Relaxed structures: Hf2ZrTaS8

In Hf2ZrTaS8, one Hf atom in 4 (site 1 of 2) was replaced by Nb, La or Bi. All runs used one cell of 24 atoms, in which the atoms and the lattice relaxed.

Hf2ZrTaS8 (P2/m), relaxed in r2SCAN+D3(BJ)+SOC:
{"group": "P2/m", "cell": {"a": 6.189, "b": 3.561, "c": 11.755, "beta": 90.22}, "sites": [["Hf", "1a", 0, 0, 0], ["Hf", "1e", 0.5, 0.5, 0], ["S", "2m", 0.334, 0, 0.1243], ["S", "2m", 0.344, 0, 0.6234], ["S", "2n", 0.166, 0.5, 0.8755], ["S", "2n", 0.1788, 0.5, 0.3746], ["Ta", "1h", 0.5, 0.5, 0.5], ["Zr", "1c", 0, 0, 0.5]]}

Hf2ZrTaS8 (P2/m), relaxed in HSE06+D3(BJ):
{"group": "P2/m", "cell": {"a": 6.116, "b": 3.517, "c": 11.343, "beta": 90.32}, "sites": [["Hf", "1a", 0, 0, 0], ["Hf", "1e", 0.5, 0.5, 0], ["S", "2m", 0.3343, 0, 0.13], ["S", "2m", 0.3434, 0, 0.6283], ["S", "2n", 0.1657, 0.5, 0.8698], ["S", "2n", 0.1783, 0.5, 0.3696], ["Ta", "1h", 0.5, 0.5, 0.5], ["Zr", "1c", 0, 0, 0.5]]}

Nb substituting for Hf (site 1 of 2) in Hf2ZrTaS8 (P2/m), 1 in 4, relaxed in r2SCAN+D3(BJ):
{"group": "C2/m", "cell": {"a": 12.265, "b": 7.053, "c": 13.222, "beta": 117.39}, "sites": [["Hf", "2b", 0, 0.5, 0], ["Hf", "4e", 0.25, 0.25, 0], ["Nb", "2a", 0, 0, 0], ["S", "4i", 0.1014, 0, 0.8747], ["S", "4i", 0.104, 0.5, 0.874], ["S", "4i", 0.1404, 0, 0.6249], ["S", "4i", 0.1404, 0.5, 0.6247], ["S", "8j", 0.0974, 0.2498, 0.3733], ["S", "8j", 0.1443, 0.2457, 0.1255], ["Ta", "4h", 0, 0.2502, 0.5], ["Zr", "4i", 0.2499, 0.5, 0.4997]]}

Nb substituting for Hf (site 1 of 2) in Hf2ZrTaS8 (P2/m), 1 in 4, relaxed in rVV10:
{"group": "C2/m", "cell": {"a": 12.397, "b": 7.135, "c": 13.255, "beta": 117.68}, "sites": [["Hf", "2b", 0, 0.5, 0], ["Hf", "4e", 0.25, 0.25, 0], ["Nb", "2a", 0, 0, 0], ["S", "4i", 0.1005, 0, 0.873], ["S", "4i", 0.1031, 0.5, 0.8723], ["S", "4i", 0.1416, 0, 0.6268], ["S", "4i", 0.1416, 0.5, 0.6266], ["S", "8j", 0.097, 0.2498, 0.3718], ["S", "8j", 0.1453, 0.2457, 0.1273], ["Ta", "4h", 0, 0.2502, 0.5], ["Zr", "4i", 0.2499, 0.5, 0.4996]]}

Nb substituting for Hf (site 1 of 2) in Hf2ZrTaS8 (P2/m), 1 in 4, relaxed in r2SCAN+D3(BJ)+SOC:
{"group": "C2/m", "cell": {"a": 12.262, "b": 7.052, "c": 13.221, "beta": 117.38}, "sites": [["Hf", "2b", 0, 0.5, 0], ["Hf", "4e", 0.25, 0.25, 0], ["Nb", "2a", 0, 0, 0], ["S", "4i", 0.1015, 0, 0.8748], ["S", "4i", 0.1041, 0.5, 0.8741], ["S", "4i", 0.1404, 0, 0.6249], ["S", "4i", 0.1404, 0.5, 0.6247], ["S", "8j", 0.0974, 0.2498, 0.3733], ["S", "8j", 0.1444, 0.2458, 0.1255], ["Ta", "4h", 0, 0.2502, 0.5], ["Zr", "4i", 0.2499, 0.5, 0.4997]]}

Nb substituting for Hf (site 1 of 2) in Hf2ZrTaS8 (P2/m), 1 in 4, relaxed in HSE06+D3(BJ):
{"group": "C2/m", "cell": {"a": 12.092, "b": 6.947, "c": 12.818, "beta": 117.82}, "sites": [["Hf", "2b", 0, 0.5, 0], ["Hf", "4e", 0.25, 0.25, 0], ["Nb", "2a", 0, 0, 0], ["S", "4i", 0.0979, 0, 0.8692], ["S", "4i", 0.1012, 0.5, 0.8682], ["S", "4i", 0.1434, 0, 0.6302], ["S", "4i", 0.1435, 0.5, 0.6299], ["S", "8j", 0.0951, 0.2497, 0.3681], ["S", "8j", 0.1467, 0.2445, 0.1311], ["Ta", "4h", 0, 0.2503, 0.5], ["Zr", "4i", 0.2498, 0.5, 0.4995]]}

La substituting for Hf (site 1 of 2) in Hf2ZrTaS8 (P2/m), 1 in 4, relaxed in r2SCAN+D3(BJ):
{"group": "C2/m", "cell": {"a": 12.713, "b": 7.309, "c": 13.074, "beta": 118.71}, "sites": [["Hf", "2b", 0, 0.5, 0], ["Hf", "4e", 0.25, 0.25, 0], ["La", "2a", 0, 0, 0], ["S", "4i", 0.1039, 0.5, 0.8733], ["S", "4i", 0.1169, 0, 0.869], ["S", "4i", 0.1376, 0.5, 0.6221], ["S", "4i", 0.1377, 0, 0.6219], ["S", "8j", 0.0985, 0.2502, 0.3762], ["S", "8j", 0.156, 0.2726, 0.1311], ["Ta", "4h", 0, 0.2479, 0.5], ["Zr", "4i", 0.2497, 0.5, 0.5006]]}

La substituting for Hf (site 1 of 2) in Hf2ZrTaS8 (P2/m), 1 in 4, relaxed in rVV10:
{"group": "C2/m", "cell": {"a": 12.84, "b": 7.388, "c": 13.134, "beta": 118.92}, "sites": [["Hf", "2b", 0, 0.5, 0], ["Hf", "4e", 0.25, 0.25, 0], ["La", "2a", 0, 0, 0], ["S", "4i", 0.1032, 0.5, 0.872], ["S", "4i", 0.116, 0, 0.8677], ["S", "4i", 0.1388, 0.5, 0.6239], ["S", "4i", 0.1389, 0, 0.6234], ["S", "8j", 0.0982, 0.2504, 0.3748], ["S", "8j", 0.1565, 0.2723, 0.1325], ["Ta", "4h", 0, 0.2481, 0.5], ["Zr", "4i", 0.2498, 0.5, 0.5008]]}

La substituting for Hf (site 1 of 2) in Hf2ZrTaS8 (P2/m), 1 in 4, relaxed in r2SCAN+D3(BJ)+SOC:
{"group": "C2/m", "cell": {"a": 12.711, "b": 7.307, "c": 13.074, "beta": 118.7}, "sites": [["Hf", "2b", 0, 0.5, 0], ["Hf", "4e", 0.25, 0.25, 0], ["La", "2a", 0, 0, 0], ["S", "4i", 0.1039, 0.5, 0.8734], ["S", "4i", 0.1169, 0, 0.8691], ["S", "4i", 0.1376, 0.5, 0.6221], ["S", "4i", 0.1378, 0, 0.6219], ["S", "8j", 0.0985, 0.2502, 0.3762], ["S", "8j", 0.1559, 0.2726, 0.1311], ["Ta", "4h", 0, 0.248, 0.5], ["Zr", "4i", 0.2496, 0.5, 0.5006]]}

La substituting for Hf (site 1 of 2) in Hf2ZrTaS8 (P2/m), 1 in 4, relaxed in HSE06+D3(BJ):
{"group": "C2/m", "cell": {"a": 12.571, "b": 7.219, "c": 12.703, "beta": 119.27}, "sites": [["Hf", "2b", 0, 0.5, 0], ["Hf", "4e", 0.25, 0.25, 0], ["La", "2a", 0, 0, 0], ["S", "4i", 0.1013, 0.5, 0.8682], ["S", "4i", 0.1138, 0, 0.8638], ["S", "4i", 0.14, 0, 0.6264], ["S", "4i", 0.14, 0.5, 0.6267], ["S", "8j", 0.0962, 0.2504, 0.3715], ["S", "8j", 0.1585, 0.2718, 0.1365], ["Ta", "4h", 0, 0.2475, 0.5], ["Zr", "4i", 0.2496, 0.5, 0.5008]]}

Bi substituting for Hf (site 1 of 2) in Hf2ZrTaS8 (P2/m), 1 in 4, relaxed in r2SCAN+D3(BJ):
{"group": "C2/m", "cell": {"a": 12.581, "b": 7.235, "c": 13.174, "beta": 118.25}, "sites": [["Bi", "2a", 0, 0, 0], ["Hf", "2b", 0, 0.5, 0], ["Hf", "4e", 0.25, 0.25, 0], ["S", "4i", 0.1043, 0.5, 0.8745], ["S", "4i", 0.1127, 0, 0.8707], ["S", "4i", 0.1384, 0.5, 0.6225], ["S", "4i", 0.1384, 0, 0.6222], ["S", "8j", 0.0983, 0.2501, 0.3758], ["S", "8j", 0.1529, 0.2654, 0.1295], ["Ta", "4h", 0, 0.2495, 0.5], ["Zr", "4i", 0.2499, 0.5, 0.5003]]}

Bi substituting for Hf (site 1 of 2) in Hf2ZrTaS8 (P2/m), 1 in 4, relaxed in rVV10:
{"group": "C2/m", "cell": {"a": 12.733, "b": 7.328, "c": 13.186, "beta": 118.62}, "sites": [["Bi", "2a", 0, 0, 0], ["Hf", "2b", 0, 0.5, 0], ["Hf", "4e", 0.25, 0.25, 0], ["S", "4i", 0.1034, 0.5, 0.8726], ["S", "4i", 0.1125, 0, 0.8684], ["S", "4i", 0.1395, 0, 0.624], ["S", "4i", 0.1395, 0.5, 0.6245], ["S", "8j", 0.0979, 0.2502, 0.3742], ["S", "8j", 0.1545, 0.2669, 0.1318], ["Ta", "4h", 0, 0.2495, 0.5], ["Zr", "4i", 0.25, 0.5, 0.5004]]}

Bi substituting for Hf (site 1 of 2) in Hf2ZrTaS8 (P2/m), 1 in 4, relaxed in r2SCAN+D3(BJ)+SOC:
{"group": "C2/m", "cell": {"a": 12.576, "b": 7.233, "c": 13.178, "beta": 118.22}, "sites": [["Bi", "2a", 0, 0, 0], ["Hf", "2b", 0, 0.5, 0], ["Hf", "4e", 0.25, 0.25, 0], ["S", "4i", 0.1044, 0.5, 0.8747], ["S", "4i", 0.1129, 0, 0.8707], ["S", "4i", 0.1384, 0.5, 0.6224], ["S", "4i", 0.1384, 0, 0.6221], ["S", "8j", 0.0983, 0.2501, 0.3759], ["S", "8j", 0.1529, 0.2657, 0.1295], ["Ta", "4h", 0, 0.2496, 0.5], ["Zr", "4i", 0.2499, 0.5, 0.5003]]}

Bi substituting for Hf (site 1 of 2) in Hf2ZrTaS8 (P2/m), 1 in 4, relaxed in HSE06+D3(BJ):
{"group": "C2/m", "cell": {"a": 12.442, "b": 7.148, "c": 12.776, "beta": 118.82}, "sites": [["Bi", "2a", 0, 0, 0], ["Hf", "2b", 0, 0.5, 0], ["Hf", "4e", 0.25, 0.25, 0], ["S", "4i", 0.1016, 0.5, 0.869], ["S", "4i", 0.11, 0, 0.8654], ["S", "4i", 0.1409, 0.5, 0.6272], ["S", "4i", 0.1409, 0, 0.627], ["S", "8j", 0.096, 0.25, 0.371], ["S", "8j", 0.1555, 0.2654, 0.1349], ["Ta", "4h", 0, 0.2491, 0.5], ["Zr", "4i", 0.2498, 0.5, 0.5003]]}
